Trigonal HfZr3Ti3In from first principles

This crystal was derived from HfZr6In (P-6m2) by making a 2 + 2 superlattice of Zr and Ti (0001) planes.

How was it computed?
We optimised the atoms and lattice with plane-wave r2SCAN in VASP, keeping the symmetry. We then ran the hybrid HSE06 (VASP) on the result. For comparison we relaxed it with PBEsol (VASP).

Computing times, on virtual CPUs of a shared Intel Xeon server
Method | k-points | One run
r2SCAN (VASP) | 6×6×3 | not given
r2SCAN (GPAW) | 6×6×3 | 31 min on 8 CPUs
PBEsol (VASP) | 6×6×3 | not given
mBEEF (VASP) | 6×6×3 | not given
HSE06 (VASP) | 6×6×4 | not given
One run is the wall time to compute the 16-atom cell from scratch, at fixed geometry with those k-points, plus any analysis of its bands, orbitals and charges, which differs between methods. HSE06 (VASP) takes its exact exchange from every second k-point along each axis.

HSE06 tends to make a metal's bands too wide and its moments too large, so a GGA is often nearer to measurement. The density of states is a broadened average over interpolated bands, and can be 20% or more from the value at the Fermi level itself.

Where are the atoms?
The crystal is trigonal (P3m1). Its primitive cell in extended XYZ format, in Å:
16
Lattice="6.1998 0 0 -3.0999 5.3692 0 0 0 9.9405" pbc="T T T"
Ti 3.1 0.032 0.079
Ti 1.577 2.669 0.079
Ti 4.623 2.669 0.079
Ti 3.1 3.584 2.404
Ti 4.654 0.893 2.404
Ti 1.546 0.893 2.404
Zr 0 5.366 4.9
Zr 1.547 2.686 4.9
Zr -1.547 2.686 4.9
Zr 3.1 3.592 7.537
Zr 4.661 0.889 7.537
Zr 1.539 0.889 7.537
In 0 3.579 2.374
In 0 3.579 7.571
Hf 0 0 0.096
Hf 0 0 4.843

What is known of its stability?
At 0 K, the machine-learned potential PET-OMat-S finds no imaginary vibration in a supercell of 64 atoms.

What does the calculation predict?
Formation energy (eV/atom): r2SCAN gives −0.038, PBEsol gives −0.037
Volume per atom (Å³): r2SCAN gives 20.68, PBEsol gives 19.93
Density of states within 0.4 eV of E_F (states/eV per atom): r2SCAN gives 1.02, HSE06 gives 0.66, PBEsol gives 1.14

It has no band gap in r2SCAN, and the states at the Fermi level are mainly Ti d and Zr d. It has none in HSE06 either.